Computed properties of InGaB4 (Immm)

This crystal was derived from AlB2 (P6/mmm) by replacing 50% of the Al by Ga in an ordered pattern, then replacing Al by In.

Method
We optimised the atoms and lattice with plane-wave r2SCAN in VASP, keeping the symmetry. We then ran RPA@r2SCAN (VASP) on the result. For comparison we relaxed it with PBEsol (GPAW).

Computing times, on virtual CPUs of a shared Intel Xeon server
Method | k-points | One run
r2SCAN (VASP) | 15×15×15 | not given
PBEsol (GPAW) | 15×15×15 | 4.1 min on 4 CPUs
MS2 (GPAW) | 15×15×15 | 7.2 min on 6 CPUs
RPA@r2SCAN (VASP) | n/a | not given
One run is the wall time to compute the 6-atom cell from scratch, at fixed geometry with those k-points, plus any analysis of its bands, orbitals and charges, which differs between methods. The RPA's time for a cell covers about twenty starts of its program, on the primitive cell and several k-meshes, which count as one run.

A machine-learned potential finds that this structure, once disturbed, distorts and gains at least 35 meV per atom. The RPA's numerical error is about 5 meV per atom in a crystal with a clear gap and 15 in one without, or at times three times that, so it doesn't resolve smaller differences. Optical values are for the mean permittivity over polarisations, from direct transitions, broadened by 0.1 eV or more, and lack excitons, local fields and phonons. They have a k-mesh of their own (24×24×24), which can leave them a few per cent off. Free electrons have Gaussian fillings of 0.2 eV here, and an assumed damping of 0.1 eV. In tests on known metals, the reflectance of orange or red light was typically 5 points off, but up to 30 in coloured ones such as copper and gold. A good reflector's index mostly follows from the damping, and can be several times off. In tests on known crystals, the index and extinction at 193 nm were typically 0.1 off, and at times 0.6. The density of states is a broadened average over interpolated bands, and can be 20% or more from the value at the Fermi level itself.

Structure
data_InGaB4
_symmetry_space_group_name_H-M 'Immm'
_symmetry_Int_Tables_number 71
_cell_length_a 3.109
_cell_length_b 5.387
_cell_length_c 7.619
_cell_angle_alpha 90
_cell_angle_beta 90
_cell_angle_gamma 90
loop_
_atom_site_label
_atom_site_fract_x
_atom_site_fract_y
_atom_site_fract_z
B1 0 0.3338 0.2523
Ga1 0 0 0
In1 0 0 0.5

Properties
Formation energy (eV/atom): r2SCAN gives 0.500, PBEsol gives 0.442, RPA@r2SCAN gives 0.453
Volume per atom (Å³): r2SCAN gives 10.63, PBEsol gives 10.41
Reflectance at 589 nm (%): r2SCAN gives 89.2, PBEsol gives 86.9
Refractive index at 589 nm: r2SCAN gives 0.91, PBEsol gives 1.07
Extinction coefficient at 193 nm: r2SCAN gives 1.98, PBEsol gives 3.12
Density of states at E_F (states/eV per atom): r2SCAN gives 0.21, PBEsol gives 0.21

It has no band gap in r2SCAN.

Stability
At 0 K, the machine-learned potential MACE-MPA-0 finds it unstable, with imaginary vibration at the zone centre (down to 118i cm⁻¹). In r2SCAN it is unstable against its elements.